GaNO4 (P3121)

GaNO4 was derived from BPO4 (P3121) by replacing B by Ga, then replacing P by N.

Method
LDA: plane-wave DFT (VASP), gave the structure
HSE06@PBE: hybrid DFT (GPAW), at the LDA geometry
MACE-MPA-0: machine-learned potential, relaxed for itself

Computing times, on virtual CPUs of a shared server
Method | k-points | One run
LDA (VASP) | 5×5×2 | not given
HSE06@PBE (GPAW) | 3×3×1 | 84 s on 2 CPUs
MACE-MPA-0 | n/a | under 1 s on 1 CPU
One run is the wall time to compute the 18-atom cell from scratch, at fixed geometry with those k-points, plus any analysis of its bands, orbitals and charges, which differs between methods.

The HSE06@PBE k-mesh misses a band edge, which was reached by a step of 0.17 eV along the LDA bands.

Structure
The crystal is trigonal (P3121). Its primitive cell in fractional coordinates:
a, b, c = 4.342, 4.342, 10.59 Å; α, β, γ = 90°, 90°, 120°
Ga 0.4657 0 0.3333
Ga 0 0.4657 0.6667
Ga 0.5343 0.5343 0
O 0.649 0.0266 0.7273
O 0.2924 0.4199 0.1525
O 0.5801 0.8725 0.4858
O 0.3777 0.351 0.394
O 0.0266 0.649 0.2727
O 0.9734 0.6223 0.0607
O 0.351 0.3777 0.606
O 0.6223 0.9734 0.9393
O 0.8725 0.5801 0.5142
O 0.4199 0.2924 0.8475
O 0.7076 0.1275 0.1809
O 0.1275 0.7076 0.8191
N 0.4601 0 0.8333
N 0.5399 0.5399 0.5
N 0 0.4601 0.1667

Stability
At 0 K, MACE-MPA-0 finds no imaginary vibration in a supercell of 72 atoms.

Properties
Method | Band gap (eV) | Formation energy (eV/atom) | Volume per atom (Å³) | Bulk modulus (GPa)
LDA | 4.04 | −0.973 | 9.61 | n/a
HSE06@PBE | 6.20 | n/a | n/a | n/a
MACE-MPA-0 | n/a | −0.672 | 10.82 | 71

In LDA the gap is indirect; the valence edge is mainly O p; the conduction edge is mainly Ga s, O s and O p.